Crystal record: Pd4GeSi (P-6)

The starting structure is that of Pd2Si (P-62m), with half of the Si replaced by Ge in one ordered arrangement.

Structure relaxed by PBEsol in the program VASP. Relaxed separately: the machine-learned potential PET-OMAD-S.

Computing times, on virtual CPUs of a shared server
Method | k-points | One run
PBEsol (VASP) | 6×6×5 | 2.7 min on 4 CPUs
PET-OMAD-S | n/a | under 1 s on 1 CPU
One run is the wall time to compute the 18-atom cell from scratch, at fixed geometry with those k-points, plus any analysis of its bands, orbitals and charges, which differs between methods.

The density of states is a broadened average over interpolated bands, and can be 20% or more from the value at the Fermi level itself. The k-mesh alone can make changes of about 3% in the density of states, so its trend here is hardly resolved.

The crystal is hexagonal (P-6). Its primitive cell in POSCAR format:
Pd4GeSi
1.0
-3.2819 5.6843 0
-3.2819 -5.6843 0
0 0 6.9171
Si Ge Pd
3 3 12
Direct
0.3333 0.6667 0.754
0 0 0
0.3333 0.6667 0.246
0.6667 0.3333 0.7467
0.6667 0.3333 0.2533
0 0 0.5
0.7363 0.7332 0.7555
0.2668 0.003 0.7555
0.997 0.2637 0.7555
0.3826 0.4025 0
0.5975 0.9801 0
0.0199 0.6174 0
0.7363 0.7332 0.2445
0.2668 0.003 0.2445
0.997 0.2637 0.2445
0.3837 0.4117 0.5
0.5883 0.972 0.5
0.028 0.6163 0.5

Method | Formation energy (eV/atom) | Volume per atom (Å³) | Bulk modulus (GPa) | Density of states within 0.4 eV of E_F (states/eV per atom)
PBEsol | −0.671 | 14.34 | n/a | 0.21
PET-OMAD-S | −0.680 | 14.32 | 176 | n/a

It has no band gap in PBEsol.

At 0 K, PET-OMAD-S finds no imaginary vibration at the zone centre.